Crystal record: Hg6S5Se (R3m)

This crystal was built from Zn6S5Se (R3m; itself made from ZnS by substitution) by replacing Zn by Hg.

r2SCAN: meta-GGA DFT, gave the structure
PBEsol: plane-wave DFT, relaxed for itself

Computing times, on virtual CPUs of a shared AMD EPYC server
Method | k-points | One run
r2SCAN | 7×7×7 | 2.1 min on 2 CPUs
PBEsol | 7×7×7 | 2.5 min on 1 CPU
r2SCAN+D3(BJ)-ATM | 7×7×7 | 2.2 min on 1 CPU
One run is the wall time to compute the 12-atom cell from scratch, at fixed geometry with those k-points, plus any analysis of its bands, orbitals and charges, which differs between methods.

The formation energy's elemental references include the S8 molecule. For the thermal conductivity, force constants were fitted to randomly displaced supercells, with k-meshes of their own, for the phonons' Boltzmann equation with three-phonon, four-phonon and isotope scattering. The crystal is perfect, ordered and at its 0 K volume, and conduction and scattering by electrons are left out. With PBEsol, half of about 90 measured crystals came within a fifth and nine in ten within a factor of 1.7, not counting the softest and most anharmonic, for which no value is given. Heat that tunnels between modes is added, by Wigner's formula. Where a gap was too narrow for Born charges, long-range dipole forces are left out, which in tests changed a value by up to about 10%. Where vibrations are sensitive to thermal motion, as here, PBEsol has typically come out a sixth too low. A random alloy can conduct several times less than an ordered one, and tens of times less if its masses differ widely.

The crystal is trigonal (R3m). Its primitive cell in POSCAR format:
Hg6S5Se
1.0
2.1101 3.6549 0
-2.1101 3.6549 0
0 -2.4366 20.7034
S Hg Se
5 6 1
Direct
0.4012 0.4012 0.2035
0.9582 0.9582 0.8746
0.5701 0.5701 0.7103
0.6797 0.6797 0.0391
0.182 0.182 0.546
0.4423 0.4423 0.3269
0.8353 0.8353 0.5059
0.6115 0.6115 0.8345
0.7211 0.7211 0.1632
0.9996 0.9996 0.9989
0.2234 0.2234 0.6703
0.7922 0.7922 0.3767

At 0 K, r2SCAN finds no imaginary vibration at the zone centre.

Method | Formation energy (eV/atom) | Volume per atom (Å³) | Mean lattice thermal conductivity at 300 K (W/(m K)) | Bulk modulus (GPa)
r2SCAN | −0.228 | 26.61 | n/a | n/a
PBEsol | −0.197 | 25.92 | 0.8 | 58

It has no band gap in r2SCAN.